Relaxed structures from a DFT study of Ag on Al's site in Al2O3 (R-3c)

They can include metastable forms and reference structures, such as a clean host or a free molecule. Learned potentials proposed many of the starting structures, and made any amorphous part.

A periodic cell (76 Al and 114 O atoms), relaxed in r2SCAN:
190
Lattice="7.1392 9.6176 4.3319 11.8987 -1.3739 -4.3319 -4.7595 10.9915 -4.3319" pbc="T T T"
O 7.868 8.133 -7.581
O 5.489 9.728 -7.581
O 8.061 10.992 -7.581
Al 7.139 9.618 -6.738
Al 7.139 6.87 -6.257
Al 4.76 10.992 -6.257
Al 9.519 10.991 -6.257
O 8.789 4.232 -5.415
O 6.218 5.496 -5.415
O 10.978 5.496 -5.415
O 4.03 6.759 -5.415
O 8.79 6.759 -5.415
O 1.651 8.354 -5.415
O 6.41 8.354 -5.415
O 11.169 8.354 -5.415
O 3.838 9.617 -5.415
O 8.598 9.617 -5.415
O 1.65 10.881 -5.415
O 6.41 10.881 -5.415
O 11.169 10.881 -5.415
O 4.03 12.476 -5.415
O 8.789 12.476 -5.415
O 6.218 13.739 -5.415
O 10.978 13.739 -5.415
O 8.789 15.003 -5.415
Al 7.139 4.122 -4.572
Al 11.899 4.122 -4.573
Al 0 8.244 -4.573
Al 4.76 8.244 -4.572
Al 9.519 8.244 -4.572
Al 2.38 12.366 -4.572
Al 7.139 12.365 -4.572
Al 11.899 12.365 -4.572
Al 9.519 16.487 -4.573
Al 11.899 1.374 -4.092
Al 4.759 5.496 -4.092
Al 9.519 5.496 -4.092
Al -2.38 9.617 -4.092
Al 2.38 9.618 -4.092
Al 7.139 9.618 -4.092
Al 11.898 9.617 -4.092
Al 4.76 13.739 -4.092
Al 9.519 13.739 -4.092
Al 11.898 17.861 -4.092
O 8.06 0 -3.249
O 10.249 1.263 -3.249
O 7.868 2.858 -3.249
O 12.628 2.859 -3.249
O 5.681 4.122 -3.249
O 10.44 4.122 -3.249
O 3.109 5.385 -3.249
O 7.868 5.385 -3.249
O 12.628 5.385 -3.249
O 0.729 6.981 -3.249
O 5.489 6.98 -3.249
O 10.248 6.98 -3.249
O -1.458 8.244 -3.249
O 3.301 8.244 -3.249
O 8.06 8.244 -3.249
O 12.82 8.244 -3.249
O 0.729 9.507 -3.249
O 5.489 9.507 -3.249
O 10.248 9.507 -3.249
O -1.651 11.102 -3.249
O 3.109 11.102 -3.249
O 7.869 11.102 -3.249
O 12.628 11.102 -3.249
O 0.921 12.366 -3.249
O 5.681 12.366 -3.249
O 10.44 12.365 -3.249
O -1.651 13.629 -3.249
O 3.109 13.628 -3.249
O 7.869 13.629 -3.249
O 12.628 13.629 -3.249
O 5.489 15.224 -3.249
O 10.248 15.224 -3.249
O 15.008 15.224 -3.249
O 8.061 16.487 -3.249
O 12.82 16.488 -3.249
O 10.248 17.75 -3.249
Al 4.76 2.748 -2.406
Al 9.519 2.748 -2.406
Al 14.278 2.748 -2.406
Al -2.38 6.87 -2.406
Al 2.38 6.87 -2.406
Al 7.139 6.87 -2.406
Al 11.899 6.87 -2.406
Al 0 10.992 -2.406
Al 4.76 10.992 -2.406
Al 9.519 10.991 -2.406
Al 14.278 10.991 -2.406
Al 2.38 15.113 -2.406
Al 7.139 15.113 -2.406
Al 11.899 15.113 -2.406
Al 9.519 19.235 -2.406
Al 4.759 0 -1.926
Al 2.38 4.122 -1.926
Al 7.139 4.122 -1.925
Al 11.898 4.122 -1.926
Al 0 8.244 -1.926
Al 4.759 8.244 -1.926
Al 9.519 8.243 -1.926
Al 14.279 8.243 -1.926
Al 2.38 12.365 -1.926
Al 7.14 12.365 -1.926
Al 11.899 12.365 -1.926
Al 16.658 12.365 -1.926
Al 0 16.487 -1.926
Al 4.76 16.487 -1.926
Al 9.519 16.487 -1.926
O 4.03 1.485 -1.083
O 1.459 2.747 -1.083
O 6.218 2.748 -1.083
O -0.729 4.011 -1.083
O 4.03 4.011 -1.083
O 8.79 4.011 -1.083
O 1.65 5.607 -1.083
O 6.41 5.606 -1.083
O 11.169 5.607 -1.083
O 15.929 5.606 -1.083
O 3.838 6.87 -1.083
O 8.598 6.869 -1.083
O 13.357 6.869 -1.083
O 1.651 8.133 -1.083
O 6.41 8.133 -1.083
O 11.169 8.133 -1.083
O 15.929 8.133 -1.083
O 4.03 9.729 -1.083
O 8.79 9.728 -1.083
O 13.549 9.728 -1.083
O 1.459 10.991 -1.083
O 6.218 10.991 -1.083
O 10.978 10.991 -1.083
O 15.737 10.991 -1.083
O 4.03 12.255 -1.083
O 8.79 12.255 -1.083
O 13.549 12.255 -1.083
O 1.651 13.85 -1.083
O 6.41 13.85 -1.083
O 11.169 13.85 -1.083
O 3.838 15.113 -1.083
O 8.598 15.113 -1.083
O 1.651 16.377 -1.083
O 6.41 16.377 -1.083
O 4.03 17.972 -1.083
O 6.218 19.235 -1.083
Al 2.38 1.374 -0.24
Al 4.759 5.496 -0.24
Al 9.519 5.496 -0.24
Al 2.38 9.618 -0.24
Al 7.139 9.618 -0.24
Al 11.899 9.617 -0.24
Al 16.658 9.618 -0.24
Al 4.76 13.74 -0.24
Al 9.519 13.739 -0.24
Al 2.38 17.861 -0.24
Al 4.759 2.748 0.241
Al 2.38 6.87 0.24
Al 7.139 6.87 0.24
Al 11.899 6.87 0.24
Al 4.76 10.992 0.24
Al 9.519 10.991 0.24
Al 14.278 10.991 0.241
Al 2.38 15.113 0.241
Al 7.139 15.113 0.24
O 5.489 4.232 1.083
O 3.301 5.496 1.083
O 8.06 5.496 1.083
O 5.489 6.759 1.083
O 10.248 6.759 1.083
O 3.109 8.354 1.083
O 7.868 8.354 1.083
O 12.628 8.354 1.083
O 5.681 9.618 1.083
O 10.44 9.618 1.083
O 3.109 10.881 1.083
O 7.869 10.881 1.083
O 12.628 10.881 1.083
O 5.489 12.476 1.083
O 10.248 12.476 1.083
O 3.301 13.739 1.083
O 8.06 13.74 1.083
O 5.489 15.003 1.083
Al 4.759 8.244 1.925
Al 9.519 8.244 1.925
Al 7.139 12.366 1.926
Al 7.139 9.617 2.406
O 6.218 8.243 3.249
O 8.79 9.507 3.249
O 6.41 11.102 3.249

A periodic cell (1 Ag, 75 Al and 114 O atoms, atomic moments summing to 1.9 μB), relaxed in r2SCAN:
190
Lattice="7.1392 9.6176 4.3319 11.8987 -1.3739 -4.3319 -4.7595 10.9915 -4.3319" pbc="T T T"
O 7.964 7.94 -7.626
O 5.273 9.741 -7.626
O 8.179 11.172 -7.626
Ag 7.138 9.618 -6.79
Al 7.148 6.829 -6.255
Al 4.72 11.004 -6.254
Al 9.549 11.019 -6.254
O 8.792 4.228 -5.412
O 6.212 5.478 -5.412
O 10.98 5.496 -5.417
O 4.023 6.754 -5.41
O 8.799 6.752 -5.408
O 1.649 8.352 -5.416
O 11.177 8.351 -5.41
O 3.828 9.612 -5.408
O 1.646 10.881 -5.412
O 11.187 10.885 -5.412
O 4.017 12.49 -5.412
O 8.79 12.487 -5.408
O 6.217 13.747 -5.41
O 10.98 13.743 -5.412
O 8.787 15.004 -5.417
O 6.41 8.253 -5.302
O 8.685 9.668 -5.302
O 6.322 10.931 -5.302
Al 7.141 4.118 -4.57
Al 11.902 4.136 -4.574
Al 0.01 8.233 -4.574
Al 2.375 12.366 -4.57
Al 11.901 12.369 -4.57
Al 9.505 16.483 -4.574
Al 4.732 8.234 -4.546
Al 9.54 8.224 -4.546
Al 7.145 12.393 -4.546
Al 11.888 1.418 -4.114
Al 4.759 5.492 -4.088
Al 9.517 5.49 -4.091
Al -2.337 9.604 -4.114
Al 2.375 9.621 -4.091
Al 7.139 9.617 -4.06
Al 11.902 9.619 -4.088
Al 4.756 13.741 -4.088
Al 9.524 13.741 -4.091
Al 11.865 17.83 -4.114
O 12.63 2.885 -3.258
O 12.627 5.393 -3.251
O 0.737 6.976 -3.251
O -1.437 8.228 -3.258
O 8.053 16.483 -3.251
O 10.223 17.739 -3.258
O 8.012 0.028 -3.241
O 10.25 1.259 -3.24
O 7.866 2.863 -3.25
O 5.683 4.12 -3.248
O 10.439 4.122 -3.249
O 3.109 5.387 -3.249
O 7.866 5.386 -3.248
O 5.475 6.969 -3.224
O 10.248 6.973 -3.242
O 3.295 8.246 -3.242
O 8.071 8.242 -3.224
O 12.818 8.243 -3.249
O 0.73 9.507 -3.249
O 5.482 9.498 -3.224
O 10.264 9.501 -3.224
O -1.655 11.102 -3.241
O 3.111 11.103 -3.248
O 7.864 11.112 -3.224
O 12.628 11.105 -3.248
O 0.926 12.365 -3.25
O 5.677 12.383 -3.224
O 10.439 12.363 -3.248
O 3.106 13.627 -3.248
O 7.874 13.632 -3.242
O 12.625 13.624 -3.25
O -1.602 13.656 -3.241
O 5.49 15.223 -3.249
O 10.248 15.223 -3.249
O 15.007 15.167 -3.241
O 12.823 16.49 -3.241
Al 9.518 2.749 -2.405
Al 4.758 2.752 -2.408
Al 14.28 2.757 -2.41
Al -2.373 6.863 -2.41
Al 2.381 6.87 -2.405
Al 7.138 6.869 -2.399
Al 11.897 6.87 -2.405
Al 0.001 10.991 -2.405
Al 4.759 10.993 -2.399
Al 9.52 10.99 -2.4
Al 14.274 10.988 -2.408
Al 2.384 15.111 -2.408
Al 7.139 15.112 -2.405
Al 11.898 15.111 -2.405
Al 9.509 19.232 -2.41
Al 4.76 0.002 -1.928
Al 2.385 4.132 -1.936
Al 7.141 4.125 -1.925
Al 11.898 4.125 -1.93
Al 0.003 8.242 -1.93
Al 4.759 8.245 -1.91
Al 9.518 8.242 -1.91
Al 14.266 8.243 -1.935
Al 2.381 12.362 -1.925
Al 7.14 12.365 -1.91
Al 11.895 12.365 -1.925
Al 16.656 12.365 -1.928
Al 0.001 16.485 -1.928
Al 4.765 16.477 -1.935
Al 9.515 16.485 -1.93
O 4.04 1.49 -1.085
O 1.466 2.768 -1.115
O 6.219 2.752 -1.082
O -0.729 4.02 -1.087
O 4.036 4.017 -1.088
O 8.79 4.013 -1.083
O 1.653 5.613 -1.086
O 6.412 5.607 -1.079
O 11.169 5.606 -1.086
O 15.92 5.602 -1.087
O 3.836 6.871 -1.079
O 8.596 6.867 -1.075
O 13.35 6.869 -1.086
O 1.65 8.133 -1.086
O 6.411 8.132 -1.073
O 11.169 8.13 -1.078
O 15.907 8.129 -1.114
O 4.028 9.73 -1.074
O 8.79 9.73 -1.072
O 13.541 9.73 -1.088
O 1.459 10.99 -1.083
O 6.216 10.991 -1.073
O 10.975 10.993 -1.079
O 15.727 10.997 -1.085
O 4.029 12.252 -1.079
O 8.792 12.255 -1.074
O 13.545 12.253 -1.082
O 1.653 13.847 -1.082
O 11.167 13.85 -1.083
O 6.412 13.851 -1.078
O 3.84 15.105 -1.088
O 8.598 15.113 -1.086
O 1.65 16.365 -1.085
O 6.414 16.371 -1.086
O 4.044 17.954 -1.114
O 6.225 19.23 -1.087
Al 2.399 1.399 -0.258
Al 16.625 9.622 -0.258
Al 2.392 17.831 -0.258
Al 4.761 5.499 -0.241
Al 9.521 5.494 -0.242
Al 2.377 9.616 -0.242
Al 7.139 9.617 -0.232
Al 11.894 9.617 -0.241
Al 4.762 13.736 -0.241
Al 9.519 13.742 -0.242
Al 4.779 2.758 0.24
Al 2.379 6.872 0.239
Al 7.14 6.868 0.245
Al 11.896 6.867 0.239
Al 4.757 10.991 0.246
Al 9.52 10.993 0.245
Al 14.259 11.003 0.24
Al 2.379 15.091 0.24
Al 7.142 15.112 0.239
O 5.498 4.242 1.081
O 3.305 5.502 1.082
O 8.062 5.491 1.079
O 5.489 6.763 1.088
O 10.251 6.755 1.075
O 3.104 8.353 1.075
O 7.866 8.354 1.089
O 12.62 8.354 1.082
O 5.681 9.619 1.089
O 10.436 9.615 1.088
O 3.103 10.881 1.079
O 7.869 10.879 1.089
O 12.615 10.884 1.081
O 5.492 12.474 1.088
O 10.251 12.48 1.079
O 3.304 13.727 1.081
O 8.062 13.744 1.075
O 5.492 14.995 1.082
Al 4.752 8.248 1.919
Al 9.518 8.234 1.919
Al 7.147 12.369 1.919
Al 7.139 9.618 2.414
O 6.217 8.245 3.266
O 8.789 9.505 3.266
O 6.411 11.102 3.266

A periodic cell (1 Ag, 75 Al and 114 O atoms, charge +2), relaxed in r2SCAN:
190
Lattice="7.1392 9.6176 4.3319 11.8987 -1.3739 -4.3319 -4.7595 10.9915 -4.3319" pbc="T T T"
O 7.935 8.036 -7.585
O 5.374 9.719 -7.586
O 8.111 11.097 -7.585
Ag 7.139 9.618 -6.683
Al 7.152 6.777 -6.263
Al 4.674 11.027 -6.263
Al 9.594 11.049 -6.263
O 8.789 4.237 -5.419
O 6.215 5.476 -5.413
O 10.976 5.502 -5.418
O 4.032 6.759 -5.418
O 8.789 6.759 -5.413
O 1.657 8.353 -5.418
O 11.169 8.355 -5.418
O 3.839 9.619 -5.414
O 1.656 10.879 -5.419
O 11.189 10.887 -5.413
O 4.016 12.49 -5.413
O 8.791 12.475 -5.414
O 6.218 13.738 -5.418
O 10.974 13.736 -5.419
O 8.786 14.998 -5.418
O 6.429 8.285 -5.342
O 8.648 9.668 -5.343
O 6.341 10.9 -5.343
Al 7.142 4.109 -4.565
Al 11.904 4.139 -4.579
Al 0.013 8.231 -4.579
Al 2.368 12.37 -4.565
Al 11.91 12.374 -4.565
Al 9.503 16.483 -4.579
Al 4.692 8.239 -4.54
Al 9.558 8.187 -4.539
Al 7.17 12.427 -4.54
Al 11.866 1.428 -4.127
Al 4.758 5.484 -4.093
Al 9.517 5.477 -4.088
Al -2.316 9.619 -4.127
Al 2.365 9.629 -4.088
Al 11.91 9.622 -4.093
Al 4.75 13.746 -4.093
Al 9.537 13.747 -4.088
Al 11.869 17.805 -4.127
Al 7.14 9.617 -3.94
O 8.053 -0.01 -3.254
O 7.87 2.853 -3.251
O 12.625 2.867 -3.254
O 10.442 4.117 -3.253
O 3.113 5.388 -3.251
O 12.626 5.386 -3.253
O 0.732 6.982 -3.253
O 5.498 6.99 -3.268
O -1.449 8.243 -3.254
O 12.816 8.246 -3.25
O 0.724 9.508 -3.253
O 10.236 9.51 -3.269
O 0.916 12.368 -3.251
O 5.685 12.352 -3.268
O -1.655 13.64 -3.254
O 12.633 13.632 -3.251
O 5.49 15.219 -3.251
O 10.253 15.228 -3.253
O 15.021 15.222 -3.254
O 8.061 16.485 -3.253
O 10.244 17.743 -3.254
O 10.244 1.244 -3.238
O 5.685 4.121 -3.249
O 7.869 5.38 -3.249
O 10.247 6.971 -3.244
O 8.07 8.233 -3.232
O 3.294 8.25 -3.244
O 5.476 9.505 -3.232
O -1.664 11.115 -3.238
O 3.105 11.105 -3.249
O 7.874 11.115 -3.232
O 12.628 11.105 -3.249
O 10.445 12.368 -3.249
O 3.107 13.626 -3.249
O 7.878 13.631 -3.245
O 12.839 16.493 -3.238
Al 4.763 2.75 -2.412
Al 9.517 2.758 -2.407
Al 14.272 2.774 -2.41
Al -2.353 6.863 -2.41
Al 2.378 6.867 -2.406
Al 7.141 6.852 -2.39
Al 11.902 6.869 -2.406
Al 0.01 10.988 -2.407
Al 4.744 10.998 -2.39
Al 9.534 11.002 -2.39
Al 14.276 10.992 -2.412
Al 2.381 15.11 -2.412
Al 7.139 15.116 -2.406
Al 11.892 15.106 -2.407
Al 9.501 19.216 -2.41
Al 4.768 0 -1.937
Al 2.385 4.129 -1.93
Al 7.138 4.118 -1.923
Al 11.894 4.129 -1.93
Al 0.009 8.244 -1.93
Al 4.755 8.248 -1.9
Al 9.518 8.237 -1.9
Al 14.27 8.244 -1.93
Al 2.378 12.368 -1.923
Al 7.146 12.367 -1.9
Al 11.903 12.366 -1.923
Al 16.655 12.372 -1.937
Al -0.003 16.48 -1.937
Al 4.764 16.48 -1.93
Al 9.516 16.479 -1.93
O 4.042 1.484 -1.089
O 1.456 2.749 -1.088
O 6.217 2.749 -1.084
O -0.733 4.018 -1.087
O 4.03 4.009 -1.083
O 8.791 4.01 -1.085
O 1.652 5.61 -1.087
O 6.408 5.608 -1.087
O 11.169 5.609 -1.085
O 15.926 5.599 -1.087
O 3.842 6.87 -1.088
O 8.595 6.866 -1.077
O 13.354 6.869 -1.087
O 1.653 8.133 -1.085
O 6.412 8.133 -1.083
O 11.168 8.136 -1.088
O 15.93 8.13 -1.088
O 4.029 9.733 -1.077
O 8.789 9.729 -1.083
O 13.552 9.729 -1.083
O 1.458 10.991 -1.086
O 6.218 10.99 -1.083
O 10.978 10.989 -1.087
O 15.733 11.001 -1.089
O 4.033 12.257 -1.086
O 8.795 12.253 -1.077
O 13.55 12.253 -1.084
O 6.409 13.848 -1.088
O 1.653 13.851 -1.084
O 11.17 13.852 -1.085
O 3.837 15.115 -1.083
O 8.597 15.111 -1.085
O 1.644 16.368 -1.089
O 6.413 16.374 -1.086
O 4.033 17.974 -1.089
O 6.226 19.235 -1.088
Al 2.408 1.379 -0.287
Al 16.64 9.639 -0.287
Al 2.371 17.835 -0.288
Al 4.758 5.495 -0.245
Al 9.521 5.494 -0.241
Al 2.378 9.618 -0.241
Al 7.14 9.618 -0.234
Al 11.901 9.616 -0.245
Al 4.761 13.742 -0.245
Al 9.521 13.741 -0.241
Al 4.772 2.757 0.231
Al 2.379 6.873 0.238
Al 7.141 6.867 0.246
Al 11.897 6.866 0.238
Al 4.757 10.992 0.247
Al 9.521 10.993 0.246
Al 14.265 10.997 0.231
Al 2.382 15.099 0.231
Al 7.144 15.113 0.238
O 5.488 4.234 1.08
O 3.302 5.502 1.079
O 8.062 5.494 1.085
O 5.491 6.76 1.085
O 10.249 6.755 1.081
O 3.107 8.356 1.08
O 7.866 8.355 1.089
O 12.623 8.352 1.079
O 5.684 9.62 1.09
O 10.439 9.618 1.085
O 3.108 10.881 1.085
O 7.87 10.877 1.09
O 12.628 10.878 1.08
O 5.49 12.475 1.085
O 10.25 12.477 1.085
O 3.304 13.74 1.08
O 8.064 13.741 1.08
O 5.494 14.999 1.078
Al 4.755 8.245 1.907
Al 9.521 8.239 1.907
Al 7.143 12.37 1.907
Al 7.14 9.617 2.405
O 6.22 8.248 3.27
O 8.786 9.505 3.27
O 6.414 11.1 3.27

A periodic cell (1 Ag, 75 Al and 114 O atoms, charge -1, atomic moments summing to 0.9 μB), relaxed in r2SCAN:
190
Lattice="7.1392 9.6176 4.3319 11.8987 -1.3739 -4.3319 -4.7595 10.9915 -4.3319" pbc="T T T"
O 7.977 7.925 -7.637
O 5.144 9.747 -7.636
O 8.231 11.224 -7.63
Ag 7.129 9.624 -6.922
Al 4.736 10.982 -6.269
Al 7.143 6.872 -6.241
Al 9.515 10.984 -6.233
O 8.792 4.229 -5.409
O 6.212 5.484 -5.414
O 10.981 5.495 -5.418
O 4.019 6.757 -5.409
O 8.805 6.752 -5.404
O 1.642 8.354 -5.417
O 11.187 8.35 -5.403
O 3.813 9.615 -5.4
O 1.633 10.883 -5.403
O 11.192 10.886 -5.411
O 4.021 12.486 -5.416
O 8.796 12.496 -5.403
O 6.216 13.748 -5.411
O 10.983 13.752 -5.405
O 8.788 15.007 -5.419
O 6.409 8.239 -5.277
O 6.338 10.93 -5.336
O 8.731 9.677 -5.23
Al 7.139 4.128 -4.571
Al 11.9 4.134 -4.573
Al 0.008 8.236 -4.572
Al 4.751 8.241 -4.551
Al 2.38 12.363 -4.573
Al 7.141 12.377 -4.558
Al 11.898 12.37 -4.573
Al 9.499 16.484 -4.574
Al 9.543 8.242 -4.538
Al 11.893 1.408 -4.103
Al 4.759 5.498 -4.089
Al 9.516 5.497 -4.092
Al -2.337 9.614 -4.107
Al 2.378 9.622 -4.093
Al 7.163 9.607 -4.141
Al 11.901 9.624 -4.085
Al 4.757 13.738 -4.094
Al 9.52 13.74 -4.092
Al 11.851 17.842 -4.102
O 7.862 2.875 -3.251
O 12.629 2.894 -3.257
O 3.105 5.39 -3.251
O 12.626 5.397 -3.253
O 0.737 6.978 -3.252
O -1.434 8.23 -3.256
O 8.042 16.479 -3.253
O 10.197 17.73 -3.259
O 7.96 0.065 -3.233
O 10.241 1.264 -3.25
O 5.679 4.125 -3.247
O 10.436 4.124 -3.25
O 7.865 5.392 -3.246
O 5.466 6.96 -3.206
O 10.253 6.973 -3.241
O 3.295 8.247 -3.243
O 8.077 8.242 -3.21
O 12.82 8.243 -3.25
O 0.731 9.509 -3.247
O 5.492 9.501 -3.232
O 10.296 9.495 -3.184
O -1.645 11.103 -3.24
O 3.114 11.105 -3.246
O 7.856 11.115 -3.223
O 12.631 11.111 -3.248
O 0.935 12.367 -3.248
O 5.674 12.385 -3.227
O 10.438 12.363 -3.246
O 3.109 13.631 -3.249
O 7.869 13.635 -3.245
O 12.622 13.627 -3.249
O -1.566 13.671 -3.237
O 5.486 15.224 -3.25
O 10.244 15.222 -3.247
O 15.003 15.165 -3.239
O 12.817 16.494 -3.244
Al 9.515 2.744 -2.407
Al 14.285 2.742 -2.412
Al 4.753 2.759 -2.405
Al -2.383 6.871 -2.408
Al 2.381 6.876 -2.406
Al 7.136 6.879 -2.402
Al 11.894 6.87 -2.403
Al 0.001 10.998 -2.399
Al 4.769 10.988 -2.41
Al 9.514 10.984 -2.407
Al 14.274 10.99 -2.407
Al 2.386 15.115 -2.405
Al 7.136 15.11 -2.406
Al 11.899 15.119 -2.403
Al 9.512 19.245 -2.414
Al 4.756 0.006 -1.927
Al 2.385 4.138 -1.938
Al 7.14 4.129 -1.926
Al 11.898 4.124 -1.93
Al 0.002 8.246 -1.928
Al 4.765 8.247 -1.919
Al 9.515 8.248 -1.909
Al 14.254 8.247 -1.943
Al 2.385 12.365 -1.927
Al 7.139 12.361 -1.922
Al 11.891 12.368 -1.926
Al 16.655 12.366 -1.926
Al -0.001 16.492 -1.926
Al 4.764 16.479 -1.936
Al 9.512 16.489 -1.93
O 4.039 1.496 -1.086
O 1.468 2.778 -1.129
O 6.221 2.753 -1.082
O -0.731 4.021 -1.085
O 4.039 4.025 -1.093
O 8.788 4.014 -1.084
O 1.652 5.617 -1.087
O 6.414 5.61 -1.075
O 11.166 5.604 -1.086
O 15.916 5.606 -1.083
O 3.834 6.875 -1.077
O 8.598 6.87 -1.069
O 13.344 6.869 -1.089
O 1.65 8.135 -1.089
O 6.409 8.134 -1.066
O 11.166 8.126 -1.069
O 15.887 8.132 -1.144
O 4.031 9.73 -1.079
O 8.788 9.734 -1.065
O 13.528 9.736 -1.097
O 1.464 10.993 -1.083
O 6.214 10.994 -1.07
O 10.972 11 -1.073
O 15.721 10.998 -1.089
O 4.031 12.255 -1.08
O 8.787 12.259 -1.076
O 13.542 12.262 -1.082
O 1.654 13.852 -1.082
O 6.41 13.851 -1.08
O 11.165 13.852 -1.083
O 3.84 15.106 -1.088
O 8.594 15.115 -1.087
O 1.651 16.372 -1.085
O 6.411 16.372 -1.085
O 4.043 17.956 -1.122
O 6.223 19.233 -1.084
Al 16.602 9.609 -0.25
Al 2.393 17.838 -0.251
Al 2.404 1.421 -0.242
Al 4.761 5.505 -0.24
Al 9.518 5.495 -0.242
Al 2.379 9.617 -0.247
Al 7.136 9.621 -0.229
Al 11.888 9.62 -0.24
Al 4.761 13.738 -0.24
Al 9.516 13.744 -0.245
Al 4.789 2.763 0.244
Al 2.378 6.871 0.237
Al 7.139 6.872 0.246
Al 11.893 6.871 0.24
Al 4.756 10.994 0.241
Al 9.516 10.998 0.244
Al 14.244 11.018 0.24
Al 2.377 15.097 0.243
Al 7.138 15.116 0.238
O 5.505 4.25 1.081
O 3.304 5.503 1.083
O 8.061 5.493 1.08
O 5.487 6.769 1.091
O 10.25 6.756 1.077
O 3.1 8.352 1.066
O 7.863 8.358 1.094
O 12.615 8.359 1.084
O 5.68 9.624 1.088
O 10.43 9.619 1.091
O 3.099 10.886 1.07
O 7.866 10.882 1.092
O 12.6 10.893 1.08
O 5.49 12.476 1.09
O 10.248 12.487 1.077
O 3.302 13.729 1.081
O 8.057 13.75 1.071
O 5.489 15 1.083
Al 9.513 8.237 1.925
Al 4.745 8.258 1.922
Al 7.148 12.372 1.925
Al 7.137 9.622 2.428
O 6.21 8.249 3.268
O 8.793 9.513 3.27
O 6.405 11.104 3.271
